Relaxed structures: YMn2Si

One point defect at a time was put into YMn2Si: Si vacancy; Mn vacancy (site 1 of 2); Mn vacancy (site 2 of 2). The perfect cell has 32 atoms. Its lattice was held, and the atoms relaxed.

YMn2Si (R3m), relaxed in r2SCAN:
{"group": "R3m", "cell": {"a": 3.867, "c": 15.323}, "sites": [["Mn", "3a", 0, 0, 0.4913], ["Mn", "3a", 0, 0, 0.8006], ["Si", "3a", 0, 0, 0.2015], ["Y", "3a", 0, 0, 0]]}

A neutral Si vacancy in YMn2Si (R3m), 32-atom cell, spin-polarized, relaxed in PBEsol:
{"group": "R3m", "cell": {"a": 7.689, "c": 30.278}, "sites": [["Mn", "3a", 0, 0, 0.2445], ["Mn", "3a", 0, 0, 0.4005], ["Mn", "3a", 0, 0, 0.7436], ["Mn", "3a", 0, 0, 0.8994], ["Mn", "9b", 0.0009, 0.5005, 0.8988], ["Mn", "9b", 0.0076, 0.5038, 0.7453], ["Mn", "9b", 0.1669, 0.3338, 0.5792], ["Mn", "9b", 0.168, 0.336, 0.7343], ["Si", "3a", 0, 0, 0.6013], ["Si", "9b", 0.001, 0.5005, 0.1017], ["Si", "9b", 0.167, 0.334, 0.9347], ["Y", "3a", 0, 0, 0.0002], ["Y", "3a", 0, 0, 0.5005], ["Y", "9b", 0.0041, 0.5021, 0.4998], ["Y", "9b", 0.1676, 0.3351, 0.3337]]}

A neutral Mn vacancy (site 1 of 2) in YMn2Si (R3m), 32-atom cell, relaxed in PBEsol:
{"group": "R3m", "cell": {"a": 7.689, "c": 30.278}, "sites": [["Mn", "3a", 0, 0, 0.2459], ["Mn", "3a", 0, 0, 0.4001], ["Mn", "3a", 0, 0, 0.7469], ["Mn", "9b", 0.0006, 0.5003, 0.3993], ["Mn", "9b", 0.002, 0.501, 0.901], ["Mn", "9b", 0.0074, 0.5037, 0.2452], ["Mn", "9b", 0.1667, 0.3335, 0.0789], ["Si", "3a", 0, 0, 0.1016], ["Si", "3a", 0, 0, 0.6018], ["Si", "9b", 0.0074, 0.5037, 0.5989], ["Si", "9b", 0.167, 0.334, 0.4355], ["Y", "3a", 0, 0, 0.5007], ["Y", "3a", 0, 0, 0], ["Y", "9b", 0.0008, 0.5004, 0.0003], ["Y", "9b", 0.1709, 0.3419, 0.8334]]}

A neutral Mn vacancy (site 1 of 2) in YMn2Si (R3m), 32-atom cell, relaxed in r2SCAN:
{"group": "R3m", "cell": {"a": 7.734, "c": 30.647}, "sites": [["Mn", "3a", 0, 0, 0.246], ["Mn", "3a", 0, 0, 0.4003], ["Mn", "3a", 0, 0, 0.747], ["Mn", "9b", 0.0003, 0.5002, 0.3999], ["Mn", "9b", 0.0026, 0.5013, 0.902], ["Mn", "9b", 0.0082, 0.5041, 0.2468], ["Mn", "9b", 0.1667, 0.3334, 0.0786], ["Si", "3a", 0, 0, 0.1012], ["Si", "3a", 0, 0, 0.6015], ["Si", "9b", 0.0079, 0.504, 0.5971], ["Si", "9b", 0.1668, 0.3337, 0.435], ["Y", "3a", 0, 0, 0.0002], ["Y", "3a", 0, 0, 0.5008], ["Y", "9b", 0.1668, 0.3336, 0.3334], ["Y", "9b", 0.1718, 0.3436, 0.8329]]}

A neutral Mn vacancy (site 2 of 2) in YMn2Si (R3m), 32-atom cell, spin-polarized, relaxed in PBEsol:
{"group": "R3m", "cell": {"a": 7.689, "c": 30.278}, "sites": [["Mn", "3a", 0, 0, 0.2462], ["Mn", "3a", 0, 0, 0.4037], ["Mn", "3a", 0, 0, 0.8984], ["Mn", "9b", 0.0005, 0.5003, 0.2456], ["Mn", "9b", 0.0029, 0.5015, 0.4001], ["Mn", "9b", 0.1674, 0.3348, 0.2328], ["Mn", "9b", 0.1692, 0.3384, 0.0793], ["Si", "3a", 0, 0, 0.0996], ["Si", "3a", 0, 0, 0.603], ["Si", "9b", 0.0005, 0.5002, 0.6016], ["Si", "9b", 0.1758, 0.3516, 0.4323], ["Y", "3a", 0, 0, 0.0004], ["Y", "3a", 0, 0, 0.4992], ["Y", "9b", 0.0089, 0.5044, 0.9996], ["Y", "9b", 0.1695, 0.3389, 0.8348]]}

A neutral Mn vacancy (site 2 of 2) in YMn2Si (R3m), 32-atom cell, spin-polarized, relaxed in r2SCAN (doubtful):
{"group": "R3m", "cell": {"a": 7.734, "c": 30.647}, "sites": [["Mn", "3a", 0, 0, 0.2462], ["Mn", "3a", 0, 0, 0.3989], ["Mn", "3a", 0, 0, 0.8983], ["Mn", "9b", 0.0013, 0.5006, 0.2471], ["Mn", "9b", 0.0102, 0.5051, 0.7418], ["Mn", "9b", 0.0896, 0.5448, 0.3991], ["Mn", "9b", 0.167, 0.334, 0.2311], ["Si", "3a", 0, 0, 0.1044], ["Si", "3a", 0, 0, 0.6045], ["Si", "9b", 0.0029, 0.5015, 0.6035], ["Si", "9b", 0.011, 0.5055, 0.1045], ["Y", "3a", 0, 0, 0.0016], ["Y", "3a", 0, 0, 0.5014], ["Y", "9b", 0.0129, 0.5065, 0.9972], ["Y", "9b", 0.1671, 0.3343, 0.8334]]}
